Relaxed structures: Ag2In

Films of Ag2In with (001) faces were cut to different thicknesses. Each has the bulk's composition, and bare surfaces. Indices refer to the conventional cell of the ordered crystal (Cmcm). On the hexagonal axes of the simpler crystal in which Ag and In aren't told apart, (001) is of the type {0001}. The in-plane lattice was held at the bulk's, and all atoms relaxed.

The (001) surface of Ag2In (Cmcm), 4.8 Å film, relaxed in r2SCAN:
6
Lattice="5.1947 0.0051 0 -2.542 4.5302 0 0 0 15.3962" pbc="T T F"
In 1.801 3.079 6.326
Ag 1.745 0.041 6.528
Ag -0.82 1.542 6.528
Ag 3.472 2.994 8.868
Ag 0.907 4.494 8.868
In 0.852 1.456 9.07

The (001) surface of Ag2In (Cmcm), 4.8 Å film, relaxed in PBEsol:
6
Lattice="5.127 0.0002 0 -2.5131 4.4689 0 0 0 15.3962" pbc="T T F"
In 1.776 3.037 6.333
Ag 1.725 0.043 6.541
Ag -0.808 1.524 6.541
Ag 3.421 2.945 8.855
Ag 0.889 4.426 8.855
In 0.838 1.432 9.063

The (001) surface of Ag2In (Cmcm), 7.2 Å film, relaxed in r2SCAN:
9
Lattice="5.1947 0.0051 0 -2.542 4.5302 0 0 0 17.7924" pbc="T T F"
In 1.807 3.089 6.232
Ag 1.762 0.021 6.512
Ag -0.846 1.546 6.512
In 0.872 1.491 8.896
Ag 3.462 3.009 8.896
Ag 0.925 4.492 8.896
Ag 1.762 0.021 11.28
Ag -0.846 1.546 11.28
In 1.807 3.089 11.561

The (001) surface of Ag2In (Cmcm), 7.2 Å film, relaxed in PBEsol:
9
Lattice="5.127 0.0002 0 -2.5131 4.4689 0 0 0 17.7924" pbc="T T F"
In 1.782 3.046 6.258
Ag 1.736 0.021 6.532
Ag -0.833 1.524 6.532
In 0.856 1.464 8.896
Ag 3.416 2.96 8.896
Ag 0.905 4.429 8.896
Ag 1.736 0.021 11.261
Ag -0.833 1.524 11.261
In 1.782 3.046 11.534

The (001) surface of Ag2In (Cmcm), 9.6 Å film, relaxed in r2SCAN:
12
Lattice="5.1947 0.0051 0 -2.542 4.5302 0 0 0 20.1886" pbc="T T F"
In 1.788 3.057 6.269
Ag 4.325 1.517 6.495
Ag -0.798 4.514 6.495
In 0.846 1.447 8.845
Ag 3.471 2.981 8.897
Ag 0.896 4.487 8.897
Ag 1.756 0.049 11.292
Ag -0.818 1.555 11.292
In 1.806 3.088 11.344
Ag 3.451 0.022 13.693
Ag -1.673 3.019 13.693
In 0.865 1.478 13.92

The (001) surface of Ag2In (Cmcm), 9.6 Å film, relaxed in PBEsol:
12
Lattice="5.127 0.0002 0 -2.5131 4.4689 0 0 0 20.1886" pbc="T T F"
In 1.764 3.015 6.301
Ag 4.274 1.493 6.524
Ag -0.794 4.457 6.524
In 0.828 1.415 8.863
Ag 3.424 2.931 8.901
Ag 0.876 4.422 8.901
Ag 1.738 0.048 11.287
Ag -0.81 1.538 11.287
In 1.786 3.054 11.326
Ag 3.408 0.012 13.665
Ag -1.66 2.976 13.665
In 0.85 1.454 13.888

The (001) surface of Ag2In (Cmcm), 12.0 Å film, relaxed in r2SCAN:
15
Lattice="5.1947 0.0051 0 -2.542 4.5302 0 0 0 22.5848" pbc="T T F"
In 1.787 3.056 6.255
Ag 4.305 1.533 6.485
Ag -0.774 4.503 6.485
In 0.86 1.471 8.839
Ag 3.503 3.016 8.89
Ag 0.911 4.532 8.89
Ag 1.779 0.054 11.292
Ag -0.825 1.576 11.292
In 1.831 3.13 11.292
In 0.86 1.471 13.746
Ag 3.503 3.016 13.695
Ag 0.911 4.532 13.695
Ag 4.305 1.533 16.099
Ag -0.774 4.503 16.099
In 1.787 3.056 16.329

The (001) surface of Ag2In (Cmcm), 12.0 Å film, relaxed in PBEsol:
15
Lattice="5.127 0.0002 0 -2.5131 4.4689 0 0 0 22.5848" pbc="T T F"
In 1.763 3.014 6.291
Ag 4.264 1.506 6.518
Ag -0.778 4.454 6.518
In 0.842 1.44 8.872
Ag 3.45 2.961 8.898
Ag 0.889 4.459 8.898
Ag 1.763 0.05 11.292
Ag -0.82 1.561 11.292
In 1.813 3.1 11.292
In 0.842 1.44 13.712
Ag 3.45 2.961 13.687
Ag 0.889 4.459 13.687
Ag 4.264 1.506 16.066
Ag -0.778 4.454 16.066
In 1.763 3.014 16.294
